Computed properties of Sc2AlGaN4 (P4/mmm)

This crystal was derived from ScGaN2 (P4/mmm; itself made from ScN by substitution) by making a 1 + 1 superlattice of Ga and Al (001) planes.

PBE: plane-wave DFT (VASP), gave the structure
mBJ: DFT with a model potential (VASP), at the PBE geometry
SevenNet-0: machine-learned potential, relaxed for itself
PBEsol: plane-wave DFT (GPAW), relaxed for itself

Computing times, on virtual CPUs of a shared server
Method | k-points | One run
PBE (VASP) | 8×8×3 | not given
PBEsol (GPAW) | 8×8×3 | 1.7 min on 2 CPUs
mBJ (VASP) | 8×8×3 | not given
SevenNet-0 | n/a | under 1 s on 1 CPU
One run is the wall time to compute the 8-atom cell from scratch, at fixed geometry with those k-points, plus any analysis of its bands, orbitals and charges, which differs between methods.

Property | Method and value
Band gap (eV) | PBE gives 0.17, mBJ gives 1.50, PBEsol gives 0.37
Formation energy (eV/atom) | PBE gives −1.128, SevenNet-0 gives −1.238, PBEsol gives −1.293
Volume per atom (Å³) | PBE gives 10.51, SevenNet-0 gives 10.44, PBEsol gives 10.19
Bulk modulus (GPa) | SevenNet-0 gives 218
Harmonic-mean electron mass (m_e) | mBJ gives 0.349
Harmonic-mean hole mass (m_e) | mBJ gives 0.38

At 0 K, SevenNet-0 finds it unstable, with imaginary vibration at the zone centre (down to 174i cm⁻¹).

The crystal is tetragonal (P4/mmm). Its primitive cell in extended XYZ format, in Å:
8
Lattice="3.0909 0 0 0 3.0909 0 0 0 8.8043" pbc="T T T"
N 0 0 2.113
N 0 0 6.691
N 1.545 1.545 0
N 1.545 1.545 4.402
Sc 1.545 1.545 2.165
Sc 1.545 1.545 6.639
Al 0 0 0
Ga 0 0 4.402

Sc has 6 N at 2.17 to 2.24 Å; Al has 6 N at 2.11 to 2.19 Å; Ga has 6 N at 2.19 to 2.29 Å.